Relaxed structures: WMo2S6

In WMo2S6, one Mo atom in 6 (site 2 of 2) was replaced by V, Fe or Bi. All runs used one cell of 27 atoms, in which the atoms and the lattice relaxed.

V substituting for Mo (site 2 of 2) in WMo2S6 (Cm), 1 in 6, relaxed in PBE+D3(BJ) (VASP):
27
Lattice="5.9608 -4.7425 0.0797 5.9608 4.7425 0.0797 -4.8036 0 8.0496" pbc="T T T"
W 5.957 -1.581 0.086
W 5.955 1.581 0.086
W 11.916 0 0.166
S 1.797 -0.001 1.59
S 7.759 -1.581 1.671
S 7.757 1.582 1.67
S 4.676 -1.581 2.111
S 4.673 1.581 2.11
S 10.633 0 2.19
Mo 0.383 1.58 2.712
Mo 6.344 0 2.792
Mo 6.342 3.162 2.791
S 2.177 -1.581 4.295
S 2.15 1.617 4.322
S 8.111 -0.036 4.402
S 5.095 -3.126 4.826
S 5.095 -0.036 4.826
S 5.062 3.162 4.81
Mo 0.766 0 5.413
V 6.725 -1.581 5.492
Mo 6.727 1.581 5.492
S 2.565 -3.164 7.007
S 2.565 0.002 7.007
S 2.529 3.162 6.974
S -0.517 0 7.445
S 5.468 -1.581 7.482
S 5.444 1.581 7.525

Fe substituting for Mo (site 2 of 2) in WMo2S6 (Cm), 1 in 6, spin-polarized, relaxed in PBE+D3(BJ) (VASP):
27
Lattice="6.0517 -4.7202 0.074 6.0517 4.7202 0.074 -4.885 0 8.0403" pbc="T T T"
W 6.041 -4.708 0.099
W 6.041 1.561 0.099
S 7.871 -1.573 1.625
S 1.816 -0.003 1.582
S 7.868 1.577 1.656
S 4.75 -1.573 2.08
S 4.745 1.568 2.117
S 10.796 0.005 2.191
Mo 6.438 -3.132 2.741
Mo 6.438 -0.015 2.741
Mo 6.435 3.147 2.784
S 2.211 -1.573 4.261
S 2.121 1.663 4.346
S 8.172 -0.09 4.42
S 5.246 -3.052 4.836
S 5.246 -0.094 4.836
S 5.125 3.147 4.789
Mo 0.772 -3.121 5.389
Mo 0.771 -0.025 5.389
Fe 0.782 3.147 5.483
S 2.579 -3.157 6.978
S 2.579 0.01 6.978
S 2.529 3.147 6.968
S -0.524 0.002 7.422
S 5.568 -1.573 7.466
S 5.528 1.571 7.495
W 1.161 -1.573 8.102

Bi substituting for Mo (site 2 of 2) in WMo2S6 (Cm), 1 in 6, spin-polarized, relaxed in PBE+D3(BJ) (VASP):
27
Lattice="6.0049 -4.8812 0.102 6.0049 4.8812 0.102 -4.8126 0 8.267" pbc="T T T"
W 6 -1.627 0.109
W 0.015 0.009 0.1
W 6.02 1.618 0.202
S 1.815 -0.022 1.659
S 7.758 -1.627 1.762
S 7.819 1.649 1.761
S 4.755 -1.627 2.18
S 4.717 1.651 2.192
S 10.722 -0.024 2.294
Mo 0.377 1.549 2.74
Mo 6.381 0.078 2.842
Mo 6.394 3.254 2.894
S 2.219 1.393 4.292
S 2.194 -1.627 4.403
S 8.224 0.234 4.394
S -0.934 1.415 4.756
S 5.071 0.212 4.858
S 5.105 3.254 4.945
Mo 0.779 -3.168 5.534
Mo 0.779 -0.086 5.534
Bi 6.818 -1.627 5.647
S 2.56 -3.259 7.227
S 2.56 0.005 7.227
S 2.676 3.254 7.467
S -0.444 0.01 7.661
S 5.561 1.617 7.763
S -0.471 3.254 7.898
